Monoclinic CrTa4ZrB6 from first principles

CrTa4ZrB6 was derived from CrTa4NbC6 (P2/m; itself made from TaC by substitution) by replacing C by B, then replacing Nb by Zr.

Our DFT code relaxed the cell in r2SCAN, with our DFT code's soft PAW datasets, plane waves to 500 eV, Gaussian smearing of 0.1 eV. A copy was also relaxed with the hybrid HSE06 (our DFT code) and PBEsol (our DFT code).

Computing times, on virtual CPUs of a shared AMD EPYC server
Method | k-points | One run
r2SCAN (our DFT code) | 6×10×4 | 63 s on 1 CPU
PBEsol (our DFT code) | 6×10×4 | 42 s on 1 CPU
OFR2 (VASP) | 6×10×4 | not given
r2SCAN+rVV10 (our DFT code) | 6×10×4 | 50 s on 1 CPU
HSE06 (our DFT code) | 6×10×4 | 74 s on 6 CPUs
HSE12s (our DFT code) | 6×10×4 | 70 s on 6 CPUs
One run is the wall time to compute the 12-atom cell from scratch, at fixed geometry with those k-points, plus any analysis of its bands, orbitals and charges, which differs between methods.

The properties listed below are for a state with no moment on Cr. HSE06 tends to make a metal's bands too wide and its moments too large, so a GGA is often nearer to measurement. The density of states is a broadened average over interpolated bands, and can be 20% or more from the value at the Fermi level itself.

data_CrTa4ZrB6
_symmetry_space_group_name_H-M 'P2/m'
_symmetry_Int_Tables_number 10
_cell_length_a 5.57
_cell_length_b 3.236
_cell_length_c 7.924
_cell_angle_alpha 90
_cell_angle_beta 90.16
_cell_angle_gamma 90
loop_
_atom_site_label
_atom_site_fract_x
_atom_site_fract_y
_atom_site_fract_z
B1 0.3153 0 0.3325
B2 0.1491 0.5 0.6579
B3 0.5 0.5 0
B4 0 0 0
Cr1 0 0 0.5
Zr1 0.5 0.5 0.5
Ta1 0.6685 0 0.1709
Ta2 0.1662 0.5 0.1639

At 0 K, PBEsol finds no imaginary vibration at the zone centre.

Formation energy (eV/atom): r2SCAN gives −0.498, HSE06 gives −0.465, PBEsol gives −0.496
Volume per atom (Å³): r2SCAN gives 11.90, HSE06 gives 11.78, PBEsol gives 11.69
Bulk modulus (GPa): r2SCAN gives 238, PBEsol gives 244
Density of states within 0.4 eV of E_F (states/eV per atom): r2SCAN gives 0.26, HSE06 gives 0.19, PBEsol gives 0.29
Shear modulus (GPa): r2SCAN gives 149, PBEsol gives 153
Debye temperature from elasticity (K): r2SCAN gives 536, PBEsol gives 542

It has no band gap in r2SCAN, and the states at the Fermi level are mainly Cr d and Ta d. It has none in HSE06 or HSE12s either.